Tetragonal Pb4HgSeTe4 from first principles

The starting structure is that of Pb5SeTe4 (I4/mmm), with 1/5 of the Pb replaced by Hg in one ordered arrangement.

r2SCAN: meta-GGA DFT (our DFT code), gave the structure
HSE06: hybrid DFT (our DFT code), relaxed for itself
PBEsol: plane-wave DFT (our DFT code), relaxed for itself
PET-OMAD-S: machine-learned potential, relaxed for itself

Computing times, on virtual CPUs of a shared AMD EPYC server
Method | k-points | One run
r2SCAN (our DFT code) | 7×7×7 | 2.6 min on 2 CPUs
PBEsol (our DFT code) | 7×7×7 | 2.8 min on 1 CPU
TM (VASP) | 7×7×7 | not given
r2SCAN+rVV10 (our DFT code) | 7×7×7 | 1.9 min on 1 CPU
HSEsol (our DFT code) | 7×7×7 | 3.4 min on 16 CPUs
HSE06 (our DFT code) | 7×7×7 | 3.3 min on 16 CPUs
PET-OMAD-S | n/a | under 1 s on 1 CPU
One run is the wall time to compute the 10-atom cell from scratch, at fixed geometry with those k-points, plus any analysis of its bands, orbitals and charges, which differs between methods.

A machine-learned potential finds that this structure, once disturbed, distorts and gains at least 22 meV per atom. HSE06 tends to make a metal's bands too wide and its moments too large, so a GGA is often nearer to measurement. The density of states is a broadened average over interpolated bands, and can be 20% or more from the value at the Fermi level itself.

data_Pb4HgSeTe4
_symmetry_space_group_name_H-M 'I4mm'
_symmetry_Int_Tables_number 107
_cell_length_a 4.497
_cell_length_b 4.497
_cell_length_c 32.511
_cell_angle_alpha 90
_cell_angle_beta 90
_cell_angle_gamma 90
loop_
_atom_site_label
_atom_site_fract_x
_atom_site_fract_y
_atom_site_fract_z
Se1 0 0 0.4978
Te1 0 0 0.0973
Te2 0 0 0.6976
Te3 0 0 0.2977
Te4 0 0 0.8982
Hg1 0 0 0.6027
Pb1 0 0 0.7998
Pb2 0 0 0.1997
Pb3 0 0 0.4083
Pb4 0 0 0.001

Formation energy (eV/atom): r2SCAN gives −0.410, HSE06 gives −0.373, PBEsol gives −0.300, PET-OMAD-S gives −0.311
Volume per atom (Å³): r2SCAN gives 32.88, HSE06 gives 32.81, PBEsol gives 31.22, PET-OMAD-S gives 31.26
Density of states at E_F (states/eV per atom): r2SCAN gives 0.32, HSE06 gives 0.21, PBEsol gives 0.30

It has no band gap in r2SCAN. It has none in HSEsol or HSE06 either.

At 0 K, PET-OMAD-S finds a vibration that is very soft or unstable.